Relaxed structures: CeO2

In strained CeO2, one O atom in 16 was replaced by H, N or Cl. All runs used one cell of 24 atoms, in which the atoms and the lattice normal to the strained plane relaxed.

CeO2 (I4/mmm), under +1.6% of biaxial strain in the (001) plane, relaxed in PBE (VASP):
{"group": "I4/mmm", "cell": {"a": 3.925, "c": 5.415}, "sites": [["Ce", "2a", 0, 0, 0], ["O", "4d", 0, 0.5, 0.25]]}

H substituting for O in CeO2 (I4/mmm), under +1.6% of biaxial strain in the (001) plane, 1 in 16, spin-polarized, relaxed in PBE (VASP):
{"group": "I-4m2", "cell": {"a": 7.85, "c": 10.859}, "sites": [["Ce", "8i", 0, 0.2515, 0.374], ["Ce", "8i", 0, 0.2553, 0.8727], ["H", "2a", 0, 0, 0], ["O", "2b", 0, 0, 0.5], ["O", "2c", 0, 0.5, 0.25], ["O", "2d", 0, 0.5, 0.75], ["O", "4e", 0, 0, 0.2395], ["O", "4f", 0, 0.5, 0.5005], ["O", "8g", 0.241, 0.241, 0], ["O", "8h", 0.2492, 0.2508, 0.75]]}

N substituting for O in CeO2 (I4/mmm), under +1.6% of biaxial strain in the (001) plane, 1 in 16, spin-polarized, relaxed in PBE (VASP):
{"group": "I-4m2", "cell": {"a": 7.85, "c": 10.801}, "sites": [["Ce", "8i", 0, 0.2491, 0.3734], ["Ce", "8i", 0, 0.2547, 0.8768], ["N", "2a", 0, 0, 0], ["O", "2b", 0, 0, 0.5], ["O", "2c", 0, 0.5, 0.25], ["O", "2d", 0, 0.5, 0.75], ["O", "4e", 0, 0, 0.2433], ["O", "4f", 0, 0.5, 0.0016], ["O", "8g", 0.2475, 0.2475, 0.5], ["O", "8h", 0.2499, 0.2501, 0.25]]}
